Relaxed structures: ZrGeTe4

A uniaxial stress strained ZrGeTe4 along [001]. Positive strain is tensile. The atoms and the rest of the lattice relaxed, so that the only stress is the imposed one.

ZrGeTe4 (Cmc21), relaxed in r2SCAN+D3(BJ) (VASP):
{"group": "Cmc2_1", "cell": {"a": 4.006, "b": 16.158, "c": 11.058}, "sites": [["Ge", "4a", 0, 0.2286, 0.0352], ["Te", "4a", 0, 0.0181, 0.7568], ["Te", "4a", 0, 0.1004, 0.5401], ["Te", "4a", 0, 0.2783, 0.8027], ["Te", "4a", 0, 0.3792, 0.5], ["Zr", "4a", 0, 0.3474, 0.2262]]}

ZrGeTe4 (Cmc21), -1.2% uniaxial strain along [001], relaxed in r2SCAN+D3(BJ) (VASP):
{"group": "Cmc2_1", "cell": {"a": 4.01, "b": 16.251, "c": 10.925}, "sites": [["Ge", "4a", 0, 0.2279, 0.0366], ["Te", "4a", 0, 0.0182, 0.7562], ["Te", "4a", 0, 0.1011, 0.5376], ["Te", "4a", 0, 0.277, 0.8024], ["Te", "4a", 0, 0.3793, 0.5022], ["Zr", "4a", 0, 0.348, 0.226]]}

ZrGeTe4 (Cmc21), -1.2% uniaxial strain along [001], relaxed in PBE+D3(BJ) (GPAW):
{"group": "Cmc2_1", "cell": {"a": 3.964, "b": 15.708, "c": 10.771}, "sites": [["Ge", "4a", 0, 0.2279, 0.0392], ["Te", "4a", 0, 0.0109, 0.7569], ["Te", "4a", 0, 0.0999, 0.5341], ["Te", "4a", 0, 0.2796, 0.8003], ["Te", "4a", 0, 0.3845, 0.5033], ["Zr", "4a", 0, 0.3513, 0.2272]]}

ZrGeTe4 (Cmc21), -2.4% uniaxial strain along [001], relaxed in r2SCAN+D3(BJ) (VASP):
{"group": "Cmc2_1", "cell": {"a": 4.014, "b": 16.353, "c": 10.793}, "sites": [["Ge", "4a", 0, 0.227, 0.0384], ["Te", "4a", 0, 0.0186, 0.7554], ["Te", "4a", 0, 0.102, 0.5348], ["Te", "4a", 0, 0.2756, 0.8023], ["Te", "4a", 0, 0.3795, 0.5043], ["Zr", "4a", 0, 0.3485, 0.2257]]}

ZrGeTe4 (Cmc21), -2.4% uniaxial strain along [001], relaxed in PBE+D3(BJ) (GPAW):
{"group": "Cmc2_1", "cell": {"a": 3.969, "b": 15.801, "c": 10.64}, "sites": [["Ge", "4a", 0, 0.2269, 0.0408], ["Te", "4a", 0, 0.0112, 0.7563], ["Te", "4a", 0, 0.1009, 0.5314], ["Te", "4a", 0, 0.2782, 0.8002], ["Te", "4a", 0, 0.3847, 0.5054], ["Zr", "4a", 0, 0.3518, 0.2269]]}

ZrGeTe4 (Cmc21), -3.6% uniaxial strain along [001], relaxed in r2SCAN+D3(BJ) (VASP):
{"group": "Cmc2_1", "cell": {"a": 4.019, "b": 16.475, "c": 10.66}, "sites": [["Ge", "4a", 0, 0.226, 0.0403], ["Te", "4a", 0, 0.0191, 0.7546], ["Te", "4a", 0, 0.1031, 0.5319], ["Te", "4a", 0, 0.274, 0.8024], ["Te", "4a", 0, 0.3798, 0.5065], ["Zr", "4a", 0, 0.3489, 0.2253]]}

ZrGeTe4 (Cmc21), -3.6% uniaxial strain along [001], relaxed in PBE+D3(BJ) (GPAW):
{"group": "Cmc2_1", "cell": {"a": 3.974, "b": 15.911, "c": 10.509}, "sites": [["Ge", "4a", 0, 0.2259, 0.0426], ["Te", "4a", 0, 0.0117, 0.7556], ["Te", "4a", 0, 0.1021, 0.5285], ["Te", "4a", 0, 0.2767, 0.8002], ["Te", "4a", 0, 0.385, 0.5075], ["Zr", "4a", 0, 0.3523, 0.2266]]}

ZrGeTe4 (Cmc21), -3.6% uniaxial strain along [001], other dimensions held, relaxed in r2SCAN+D3(BJ) (VASP):
{"group": "Cmc2_1", "cell": {"a": 4.005, "b": 16.165, "c": 10.66}, "sites": [["Ge", "4a", 0, 0.2264, 0.0398], ["Te", "4a", 0, 0.0157, 0.7551], ["Te", "4a", 0, 0.1015, 0.5324], ["Te", "4a", 0, 0.2757, 0.8021], ["Te", "4a", 0, 0.3812, 0.5058], ["Zr", "4a", 0, 0.35, 0.2258]]}

ZrGeTe4 (Cmc21), -3.6% uniaxial strain along [001], other dimensions held, relaxed in PBE+D3(BJ) (GPAW):
{"group": "Cmc2_1", "cell": {"a": 3.96, "b": 15.624, "c": 10.509}, "sites": [["Ge", "4a", 0, 0.2261, 0.042], ["Te", "4a", 0, 0.0087, 0.7562], ["Te", "4a", 0, 0.101, 0.5291], ["Te", "4a", 0, 0.2784, 0.7999], ["Te", "4a", 0, 0.3865, 0.5067], ["Zr", "4a", 0, 0.3531, 0.227]]}
